Monoclinic W2NbGe2Si4 from first principles

W2NbGe2Si4 was modelled from W2MoGe2Si4 (C2/m; itself made from WSi2 by substitution) by replacing Mo by Nb.

Structure relaxed by r2SCAN in the program VASP. Relaxed separately: PBEsol (GPAW) and the machine-learned potential PET-OMAD-S.

Computing times, on virtual CPUs of a shared Intel Xeon server
Method | k-points | One run
r2SCAN (VASP) | 7×7×7 | not given
r2SCAN (GPAW) | 7×7×7 | 5.9 min on 8 CPUs
PBEsol (GPAW) | 7×7×7 | 2.5 min on 6 CPUs
MS2 (GPAW) | 7×7×7 | 6.8 min on 8 CPUs
PET-OMAD-S | n/a | under 1 s on 1 CPU
One run is the wall time to compute the 9-atom cell from scratch, at fixed geometry with those k-points, plus any analysis of its bands, orbitals and charges, which differs between methods.

The density of states is a broadened average over interpolated bands, and can be 20% or more from the value at the Fermi level itself.

Formation energy (eV/atom): r2SCAN gives −0.222, PBEsol gives −0.371, PET-OMAD-S gives −0.362
Volume per atom (Å³): r2SCAN gives 14.32, PBEsol gives 14.22, PET-OMAD-S gives 14.21
Bulk modulus (GPa): PET-OMAD-S gives 186
Density of states at E_F (states/eV per atom): r2SCAN gives 0.27, PBEsol gives 0.29

It has no band gap in r2SCAN, and the states at the Fermi level are mainly W d and Nb d.

At 0 K, PET-OMAD-S finds no imaginary vibration in a supercell of 72 atoms.

data_W2NbGe2Si4
_symmetry_space_group_name_H-M 'C2/m'
_symmetry_Int_Tables_number 12
_cell_length_a 12.277
_cell_length_b 4.614
_cell_length_c 4.634
_cell_angle_alpha 90
_cell_angle_beta 101.01
_cell_angle_gamma 90
loop_
_atom_site_label
_atom_site_fract_x
_atom_site_fract_y
_atom_site_fract_z
Si1 0.7195 0 0.1106
Si2 0.3867 0 0.451
Ge1 0.0587 0 0.7791
Nb1 0 0.5 0
W1 0.1708 0 0.3335